Relaxed structures: Rb2Pd3Se4

Films of Rb2Pd3Se4 with (010) faces were cut to different thicknesses. Each has the bulk's composition, and bare surfaces. Indices refer to the conventional cell of the ordered crystal (Fddd). The in-plane lattice was held at the bulk's, and all atoms relaxed.

Rb2Pd3Se4 (Fddd), relaxed in PBEsol (GPAW):
{"group": "Fddd", "origin": 2, "cell": {"a": 6.347, "b": 11.075, "c": 26.919}, "sites": [["Pd", "8a", 0.125, 0.125, 0.125], ["Pd", "16g", 0.125, 0.125, 0.3745], ["Rb", "16g", 0.125, 0.125, 0.5507], ["Se", "32h", 0.1219, 0.2911, 0.0645]]}

The (010) surface of Rb2Pd3Se4 (Fddd), 5.5 Å film, relaxed in PBEsol (GPAW):
18
Lattice="13.8265 0.0003 0 -1.4572 6.178 0 0 0 17.6287" pbc="T T F"
Pd 6.185 3.089 6.893
Se 1.177 0.296 6.993
Se 11.192 5.882 6.993
Rb 9.208 0.698 7.109
Rb 3.161 5.48 7.109
Pd -0.364 1.629 8.303
Pd 12.733 4.549 8.303
Se 4.426 2.612 8.401
Se 7.943 3.566 8.401
Se 11.339 2.613 9.228
Se 1.03 3.566 9.228
Pd 6.549 1.63 9.326
Pd 5.82 4.549 9.326
Rb 2.295 0.698 10.52
Rb 10.074 5.48 10.52
Se 8.09 0.296 10.635
Se 4.279 5.882 10.635
Pd -0.729 3.089 10.736

The (010) surface of Rb2Pd3Se4 (Fddd), 8.3 Å film, relaxed in PBEsol (GPAW):
27
Lattice="13.8265 0.0003 0 -1.4572 6.178 0 0 0 20.3984" pbc="T T F"
Se 1.58 0.369 6.755
Se 10.789 5.81 6.755
Pd -0.379 1.623 7.43
Pd 12.748 4.555 7.43
Rb 9.034 0.528 7.523
Rb 3.335 5.65 7.523
Pd 6.185 3.089 7.668
Se 11.474 2.707 8.39
Se 0.895 3.472 8.39
Se 4.518 2.682 9.302
Se 7.851 3.496 9.302
Rb 1.881 0.444 10.199
Pd 6.561 1.548 10.199
Pd -0.729 3.089 10.199
Pd 5.808 4.631 10.199
Rb 10.488 5.735 10.199
Se 8.586 0.381 11.097
Se 3.783 5.797 11.097
Se 11.474 2.706 12.009
Se 0.895 3.472 12.009
Pd 6.913 0 12.731
Rb 4.052 2.614 12.875
Rb 8.318 3.564 12.875
Pd 13.44 1.622 12.969
Pd -1.071 4.557 12.969
Se 1.578 0.376 13.644
Se 10.791 5.802 13.644

The (010) surface of Rb2Pd3Se4 (Fddd), 11.1 Å film, relaxed in PBEsol (GPAW):
36
Lattice="13.8265 0.0003 0 -1.4572 6.178 0 0 0 23.168" pbc="T T F"
Se 1.563 0.362 6.982
Se 10.806 5.816 6.982
Rb 9.086 0.589 7.377
Pd 6.185 3.089 7.357
Rb 3.283 5.589 7.377
Pd -0.382 1.657 7.611
Pd 12.751 4.522 7.611
Se 11.49 2.705 8.651
Se 0.879 3.473 8.651
Se 4.53 2.672 9.012
Se 7.84 3.507 9.012
Pd 6.565 1.562 9.922
Pd 5.805 4.616 9.922
Rb 1.917 0.421 10.427
Rb 10.452 5.757 10.427
Pd -0.729 3.089 10.477
Se 8.503 0.354 10.853
Se 3.866 5.824 10.853
Se 11.508 2.735 12.315
Se 0.862 3.443 12.315
Pd 6.913 0 12.691
Rb 4.267 2.668 12.741
Rb 8.102 3.511 12.741
Pd 13.446 1.528 13.246
Pd -1.077 4.651 13.246
Se 1.655 0.418 14.156
Se 10.714 5.761 14.156
Se 8.521 0.385 14.517
Se 3.849 5.794 14.517
Pd 6.567 1.432 15.557
Pd 5.803 4.746 15.557
Pd 0 0 15.811
Rb 10.925 2.5 15.791
Rb 1.445 3.678 15.791
Se 4.622 2.727 16.186
Se 7.748 3.452 16.186
